Magnetic moments of NaFeTi3O8 (Cm)

The starting structure is Materials Project mp-1220877.

VASP relaxed the atoms and the lattice in PBE+U, with PBE PAW potentials (O, Na_pv, Ti_pv, Fe_pv), a 520 eV cutoff, Gaussian smearing of 0.05 eV, U = 5.3 eV on Fe d and 4×4×4 k-points along the computed cell's own vectors. r2SCAN was run once at that geometry, with no U, from the same starting spins. The spins are collinear and spin–orbit coupling is left out, so no moment has an orbital part. An atom's moment is the part within a sphere round it, so the atoms' moments needn't add up to the cell's. In a test, such moments on V to Ni lay typically 0.2 to 0.4 μB from measured ordered moments. In a test, a search of spin orders like the one below ended with antiparallel spins for three in four known antiferromagnets, and with parallel ones for seven in eight ferromagnets.

Computing times, on virtual CPUs of a shared Intel Xeon server
Method | k-points | Work | Runs | Total CPU time
PBE+U (VASP) | 4×4×4 | 1 cell of 26 atoms, relaxed | 8 | 8.4 h
r2SCAN (VASP) | 4×4×4 | 1 cell of 26 atoms, fixed geometry | 1 | 1.8 h
A total includes any relaxation, mostly from another method's geometry, and further runs for band edges, spin states, other properties or references, whose cells and meshes can differ.

The PBE+U formation energy is against the pure elements, each relaxed by the same method but with no U on Fe. It includes the fitted corrections of Wang et al. (2021) that the Materials Project uses: −0.687 eV for each O and −2.256 eV for each Fe. In a test on known compounds, such values lay typically 0.05 eV per atom from measured enthalpies, and over 0.18 in one case of ten. It doesn't show whether the crystal is stable against other compounds.

Net spin moment of the 26-atom cell: PBE+U gives 0.00 μB, r2SCAN gives 0.00 μB
Formation energy: PBE+U gives −3.008 eV/atom
Volume: PBE+U gives 11.49 Å³ per atom

In PBE+U the state given has antiparallel spins that cancel, and a gap at the computed k-points. Its spins started with sizes of 5 μB on Fe. The cell was doubled to hold this order. The crystal was first relaxed from a start with parallel spins, and two other patterns of signs were then tried at that geometry. The lower lay 82 meV per atom of Fe below the first state, so it was relaxed in its turn and is the one given. The first had parallel spins, with a net moment of 10.00 μB for this cell. An order that wasn't tried may lie lower. The relaxation kept the symmetry of the atoms and their starting spins. Any distortions of under 0.02 Å were then averaged out.

The crystal is monoclinic (Cm). Its 26-atom cell in fractional coordinates:
a, b, c = 6.492, 7.615, 7.615 Å; α, β, γ = 119.39°, 84.35°, 113.4°
O 0.1063 0.4562 0.097
O 0.8812 0.5349 0.9057
O 0.2465 0.808 0.8153
O 0.7411 0.6788 0.6917
O 0.5283 0.7095 0.0546
O 0.4755 0.2933 0.9445
O 0.7328 0.5746 0.2919
O 0.2739 0.4197 0.7173
O 0.1063 0.9562 0.597
O 0.8812 0.0349 0.4057
O 0.2465 0.308 0.3153
O 0.7411 0.1788 0.1917
O 0.5283 0.2095 0.5546
O 0.4755 0.7933 0.4445
O 0.7328 0.0746 0.7919
O 0.2739 0.9197 0.2173
Na 0.0138 0.0195 0.9874
Na 0.0138 0.5195 0.4874
Ti 0.2026 0.6554 0.9459
Ti 0.796 0.3481 0.0499
Ti 0.5962 0.5021 0.7961
Ti 0.2026 0.1554 0.4459
Ti 0.796 0.8481 0.5499
Ti 0.5962 0.0021 0.2961
Fe 0.4058 0.5 0.2029
Fe 0.4058 0 0.7029

Spin moments in μB, in the same order of atoms:
PBE+U: 0.06 0.00 −0.08 0.00 0.04 0.00 0.08 0.00 −0.06 0.00 0.08 0.00 −0.04 0.00 −0.08 0.00 0.00 0.00 −0.04 0.03 0.00 0.04 −0.03 0.00 4.26 −4.26
r2SCAN: 0.08 0.00 −0.12 0.00 0.05 0.00 0.10 0.00 −0.08 0.00 0.12 0.00 −0.05 0.00 −0.10 0.00 0.00 0.00 −0.04 0.03 0.00 0.04 −0.03 0.00 4.05 −4.05